Relaxed structures: Sc2GeSb2Te7

One point defect at a time was put into Sc2GeSb2Te7: Sb-on-Sc antisite; Ge-on-Sb antisite; O interstitial. The perfect cell has 36 atoms. Its lattice was held, and the atoms relaxed.

A neutral Sb-on-Sc antisite in Sc2GeSb2Te7 (P-3m1), 36-atom cell, relaxed in r2SCAN+rVV10:
{"group": "P31m", "cell": {"a": 7.275, "c": 24.173}, "sites": [["Ge", "3c", 0, 0.3371, 0.5004], ["Sb", "1a", 0, 0, 0.0819], ["Sb", "1a", 0, 0, 0.3407], ["Sb", "2b", "1/3", "2/3", 0.0824], ["Sb", "3c", 0, 0.6667, 0.9159], ["Sc", "2b", "1/3", "2/3", 0.3546], ["Sc", "3c", 0, 0.6696, 0.6512], ["Te", "1a", 0, 0, 0.575], ["Te", "1a", 0, 0, 0.8448], ["Te", "2b", "1/3", "2/3", 0.5726], ["Te", "2b", "1/3", "2/3", 0.8448], ["Te", "3c", 0, 0.3334, 0.9997], ["Te", "3c", 0, 0.3352, 0.7128], ["Te", "3c", 0, 0.347, 0.2851], ["Te", "3c", 0, 0.6545, 0.4307], ["Te", "3c", 0, 0.6668, 0.1538]]}

A neutral Sb-on-Sc antisite in Sc2GeSb2Te7 (P-3m1), 36-atom cell, relaxed in rVV10:
{"group": "P31m", "cell": {"a": 7.401, "c": 24.249}, "sites": [["Ge", "3c", 0, 0.3361, 0.5003], ["Sb", "1a", 0, 0, 0.0837], ["Sb", "1a", 0, 0, 0.338], ["Sb", "2b", "1/3", "2/3", 0.0844], ["Sb", "3c", 0, 0.6667, 0.9142], ["Sc", "2b", "1/3", "2/3", 0.3524], ["Sc", "3c", 0, 0.6695, 0.6532], ["Te", "1a", 0, 0, 0.5773], ["Te", "1a", 0, 0, 0.8421], ["Te", "2b", "1/3", "2/3", 0.5749], ["Te", "2b", "1/3", "2/3", 0.8421], ["Te", "3c", 0, 0.3334, 0.9999], ["Te", "3c", 0, 0.335, 0.7148], ["Te", "3c", 0, 0.3509, 0.2824], ["Te", "3c", 0, 0.6535, 0.4287], ["Te", "3c", 0, 0.6671, 0.1569]]}

A neutral Ge-on-Sb antisite in Sc2GeSb2Te7 (P-3m1), 36-atom cell, relaxed in r2SCAN+rVV10:
{"group": "P31m", "cell": {"a": 7.275, "c": 24.173}, "sites": [["Ge", "1a", 0, 0, 0.915], ["Ge", "3c", 0, 0.6664, 0.5005], ["Sb", "2b", "1/3", "2/3", 0.9162], ["Sb", "3c", 0, 0.3354, 0.0806], ["Sc", "1a", 0, 0, 0.6506], ["Sc", "2b", "1/3", "2/3", 0.6506], ["Sc", "3c", 0, 0.333, 0.3504], ["Te", "1a", 0, 0, 0.1524], ["Te", "1a", 0, 0, 0.4291], ["Te", "2b", "1/3", "2/3", 0.1528], ["Te", "2b", "1/3", "2/3", 0.4291], ["Te", "3c", 0, 0.3215, 0.8482], ["Te", "3c", 0, 0.3334, 0.5719], ["Te", "3c", 0, 0.6665, 0.2889], ["Te", "3c", 0, 0.6666, 0.7121], ["Te", "3c", 0, 0.6715, 0.9991]]}

A neutral Ge-on-Sb antisite in Sc2GeSb2Te7 (P-3m1), 36-atom cell, relaxed in rVV10:
{"group": "P31m", "cell": {"a": 7.401, "c": 24.249}, "sites": [["Ge", "1a", 0, 0, 0.9129], ["Ge", "3c", 0, 0.6665, 0.5006], ["Sb", "2b", "1/3", "2/3", 0.9136], ["Sb", "3c", 0, 0.3354, 0.0827], ["Sc", "1a", 0, 0, 0.6526], ["Sc", "2b", "1/3", "2/3", 0.6527], ["Sc", "3c", 0, 0.3332, 0.3483], ["Te", "1a", 0, 0, 0.1555], ["Te", "1a", 0, 0, 0.427], ["Te", "2b", "1/3", "2/3", 0.1559], ["Te", "2b", "1/3", "2/3", 0.427], ["Te", "3c", 0, 0.3229, 0.8448], ["Te", "3c", 0, 0.3334, 0.5742], ["Te", "3c", 0, 0.6666, 0.287], ["Te", "3c", 0, 0.6667, 0.7141], ["Te", "3c", 0, 0.6705, 0.9997]]}

A neutral O interstitial in Sc2GeSb2Te7 (P-3m1), 36-atom cell, relaxed in r2SCAN+rVV10:
37
Lattice="6.3007 3.6377 0 -6.3007 3.6377 0 0 0 24.1731" pbc="T T T"
Sb -4.328 2.499 1.841
Sb 0.086 2.44 2.017
Sb -2.07 5.981 2.017
Te -4.132 4.822 3.713
Te 0.058 4.805 3.713
Te -2.084 1.203 3.792
Te -0.53 0.306 5.918
Te 2.088 3.602 7.189
Te -2.076 3.666 7.189
Sc 0.057 1.906 8.303
O -5.989 3.458 8.282
Sc -1.622 6.273 8.303
Sc -4.291 2.477 8.636
Te -2.057 1.187 10.414
Te 0.044 4.769 10.537
Te -4.109 4.853 10.537
Ge -6.145 3.548 12.083
Ge -2.014 3.631 12.18
Ge 2.15 3.566 12.18
Te -4.147 2.394 13.962
Te 0.075 2.401 13.957
Te -2.042 6.01 13.957
Sc -2.02 1.166 15.791
Sc -4.121 4.808 15.79
Sc 0.076 4.802 15.79
Te -6.229 3.596 17.314
Te -2.023 3.586 17.31
Te 2.184 3.597 17.31
Te -4.135 2.387 20.353
Te 0.09 2.385 20.366
Te -2.02 6.005 20.366
Sb -2.08 1.201 21.997
Sb -4.116 4.83 22.113
Sb 0.059 4.787 22.113
Te -2.027 3.597 24.142
Te 2.173 3.594 24.142
Te -6.243 3.604 24.17

A neutral O interstitial in Sc2GeSb2Te7 (P-3m1), 36-atom cell, relaxed in rVV10:
37
Lattice="6.4097 3.7006 0 -6.4097 3.7006 0 0 0 24.2491" pbc="T T T"
Sb -4.436 2.561 1.851
Sb 0.074 2.497 2.048
Sb -2.126 6.089 2.048
Te -2.174 1.255 3.812
Te -4.211 4.908 3.78
Te 0.054 4.894 3.78
Te -0.548 0.316 5.914
Te 2.143 3.64 7.193
Te -2.081 3.725 7.193
Sc 0.084 1.912 8.304
O -6.06 3.499 8.286
Sc -1.614 6.372 8.304
Sc -4.346 2.509 8.611
Te -2.085 1.204 10.408
Te 0.055 4.848 10.543
Te -4.171 4.93 10.543
Ge -6.24 3.603 12.125
Ge 2.205 3.617 12.224
Ge -2.03 3.683 12.224
Te -4.213 2.432 14.074
Te 0.082 2.44 14.068
Te -2.072 6.11 14.068
Sc -2.051 1.184 15.892
Sc -4.185 4.886 15.89
Sc 0.085 4.882 15.89
Te -2.052 3.645 17.415
Te -6.333 3.656 17.416
Te 2.227 3.655 17.415
Te -4.227 2.44 20.343
Te 0.078 2.435 20.356
Te -2.07 6.116 20.356
Sb -2.132 1.231 22.008
Sb -4.208 4.923 22.13
Sb 0.042 4.883 22.13
Te -6.38 3.683 24.226
Te -2.071 3.66 24.214
Te 2.204 3.664 24.214
